Relaxed structures: AgSc2CSn

In AgSc2CSn, every Ag atom was replaced by Li, Al, Ca or In. Each began in the structure of AgSc2CSn, and the atoms and the lattice relaxed within its symmetry.

AgSc2CSn (P4/mmm), relaxed in r2SCAN (VASP):
{"group": "P4/mmm", "cell": {"a": 4.511, "c": 4.44}, "sites": [["Ag", "1a", 0, 0, 0], ["C", "1b", 0, 0, 0.5], ["Sc", "2e", 0, 0.5, 0.5], ["Sn", "1c", 0.5, 0.5, 0]]}

AgSc2CSn (P4/mmm), relaxed in r2SCAN-L (VASP):
{"group": "P4/mmm", "cell": {"a": 4.503, "c": 4.464}, "sites": [["Ag", "1a", 0, 0, 0], ["C", "1b", 0, 0, 0.5], ["Sc", "2e", 0, 0.5, 0.5], ["Sn", "1c", 0.5, 0.5, 0]]}

AgSc2CSn (P4/mmm), relaxed in LAK (VASP):
{"group": "P4/mmm", "cell": {"a": 4.551, "c": 4.552}, "sites": [["Ag", "1a", 0, 0, 0], ["C", "1b", 0, 0, 0.5], ["Sc", "2e", 0, 0.5, 0.5], ["Sn", "1c", 0.5, 0.5, 0]]}

LiSc2CSn (P4/mmm), relaxed in PBEsol (GPAW):
{"group": "P4/mmm", "cell": {"a": 4.462, "c": 4.273}, "sites": [["C", "1b", 0, 0, 0.5], ["Li", "1a", 0, 0, 0], ["Sc", "2e", 0, 0.5, 0.5], ["Sn", "1c", 0.5, 0.5, 0]]}

LiSc2CSn (P4/mmm), relaxed in LAK (VASP):
{"group": "P4/mmm", "cell": {"a": 4.544, "c": 4.347}, "sites": [["C", "1b", 0, 0, 0.5], ["Li", "1a", 0, 0, 0], ["Sc", "2e", 0, 0.5, 0.5], ["Sn", "1c", 0.5, 0.5, 0]]}

AlSc2CSn (P4/mmm), relaxed in PBEsol (GPAW):
{"group": "P4/mmm", "cell": {"a": 4.556, "c": 4.016}, "sites": [["Al", "1a", 0, 0, 0], ["C", "1b", 0, 0, 0.5], ["Sc", "2e", 0, 0.5, 0.5], ["Sn", "1c", 0.5, 0.5, 0]]}

AlSc2CSn (P4/mmm), relaxed in LAK (VASP):
{"group": "P4/mmm", "cell": {"a": 4.653, "c": 4.036}, "sites": [["Al", "1a", 0, 0, 0], ["C", "1b", 0, 0, 0.5], ["Sc", "2e", 0, 0.5, 0.5], ["Sn", "1c", 0.5, 0.5, 0]]}

CaSc2CSn (P4/mmm), relaxed in PBEsol (GPAW):
{"group": "P4/mmm", "cell": {"a": 4.536, "c": 4.814}, "sites": [["C", "1b", 0, 0, 0.5], ["Ca", "1a", 0, 0, 0], ["Sc", "2e", 0, 0.5, 0.5], ["Sn", "1c", 0.5, 0.5, 0]]}

CaSc2CSn (P4/mmm), relaxed in LAK (VASP):
{"group": "P4/mmm", "cell": {"a": 4.617, "c": 4.912}, "sites": [["C", "1b", 0, 0, 0.5], ["Ca", "1a", 0, 0, 0], ["Sc", "2e", 0, 0.5, 0.5], ["Sn", "1c", 0.5, 0.5, 0]]}

InSc2CSn (P4/mmm), relaxed in PBEsol (GPAW):
{"group": "P4/mmm", "cell": {"a": 4.536, "c": 4.484}, "sites": [["C", "1b", 0, 0, 0.5], ["In", "1a", 0, 0, 0], ["Sc", "2e", 0, 0.5, 0.5], ["Sn", "1c", 0.5, 0.5, 0]]}

InSc2CSn (P4/mmm), relaxed in r2SCAN-L (VASP):
{"group": "P4/mmm", "cell": {"a": 4.576, "c": 4.555}, "sites": [["C", "1b", 0, 0, 0.5], ["In", "1a", 0, 0, 0], ["Sc", "2e", 0, 0.5, 0.5], ["Sn", "1c", 0.5, 0.5, 0]]}

InSc2CSn (P4/mmm), relaxed in LAK (VASP):
{"group": "P4/mmm", "cell": {"a": 4.624, "c": 4.595}, "sites": [["C", "1b", 0, 0, 0.5], ["In", "1a", 0, 0, 0], ["Sc", "2e", 0, 0.5, 0.5], ["Sn", "1c", 0.5, 0.5, 0]]}

InSc2CSn (P4/mmm), held on the lattice of AgSc2CSn, relaxed in r2SCAN (VASP):
{"group": "P4/mmm", "cell": {"a": 4.511, "c": 4.44}, "sites": [["C", "1b", 0, 0, 0.5], ["In", "1a", 0, 0, 0], ["Sc", "2e", 0, 0.5, 0.5], ["Sn", "1c", 0.5, 0.5, 0]]}

InSc2CSn (P4/mmm), held on the lattice of AgSc2CSn, relaxed in PBEsol (GPAW):
{"group": "P4/mmm", "cell": {"a": 4.462, "c": 4.372}, "sites": [["C", "1b", 0, 0, 0.5], ["In", "1a", 0, 0, 0], ["Sc", "2e", 0, 0.5, 0.5], ["Sn", "1c", 0.5, 0.5, 0]]}

InSc2CSn (P4/mmm), held on the lattice of AgSc2CSn, relaxed in LAK (VASP):
{"group": "P4/mmm", "cell": {"a": 4.551, "c": 4.552}, "sites": [["C", "1b", 0, 0, 0.5], ["In", "1a", 0, 0, 0], ["Sc", "2e", 0, 0.5, 0.5], ["Sn", "1c", 0.5, 0.5, 0]]}
